IrNi3Si4 (Cc)

The starting structure is that of NiSi (Pnma), with 1/4 of the Ni replaced by Ir in one ordered arrangement.

How was it computed?
The geometry is from r2SCAN (VASP, 450 eV cutoff) under symmetry constraints. Values from PBEsol (VASP) and the machine-learned potential PET-OMat-S follow a separate relaxation.

Computing times, on virtual CPUs of a shared Intel Xeon server
Method | k-points | One run
r2SCAN (VASP) | 6×6×5 | 3.9 min on 12 CPUs
PBEsol (VASP) | 6×6×5 | 3.8 min on 2 CPUs
SCAN (VASP) | 6×6×5 | 7.1 min on 8 CPUs
PET-OMat-S | n/a | under 1 s on 1 CPU
One run is the wall time to compute the 16-atom cell from scratch, at fixed geometry with those k-points, plus any analysis of its bands, orbitals and charges, which differs between methods.

The properties listed below are for a state with no moment on Ni. The density of states is a broadened average over interpolated bands, and can be 20% or more from the value at the Fermi level itself. The k-mesh alone can make changes of about 3% in the density of states, so its trend here is hardly resolved.

Where are the atoms?
data_IrNi3Si4
_symmetry_space_group_name_H-M 'Cc'
_symmetry_Int_Tables_number 9
_cell_length_a 6.526
_cell_length_b 10.593
_cell_length_c 6.678
_cell_angle_alpha 90
_cell_angle_beta 119.21
_cell_angle_gamma 90
loop_
_atom_site_label
_atom_site_fract_x
_atom_site_fract_y
_atom_site_fract_z
Si1 0.04 0.7165 0.0791
Si2 0.2024 0.0376 0.9221
Si3 0.036 0.213 0.0706
Si4 0.2241 0.4687 0.4333
Ni1 0.4008 0.6208 0.3091
Ni2 0.4067 0.1261 0.3034
Ni3 0.338 0.3705 0.1905
Ir1 0.3519 0.1261 0.6919

What does the calculation predict?
Property | r2SCAN | PBEsol | PET-OMat-S
Formation energy (eV/atom) | −0.559 | −0.640 | −0.544
Volume per atom (Å³) | 12.59 | 12.48 | 12.81
Bulk modulus (GPa) | n/a | n/a | 176
Density of states within 0.4 eV of E_F (states/eV per atom) | 0.26 | 0.26 | n/a

It has no band gap in r2SCAN. The tight-binding model GFN1-xTB disagrees on the volume per atom, giving 14.24 Å³.

What is known of its stability?
At 0 K, PET-OMat-S finds no imaginary vibration at the zone centre.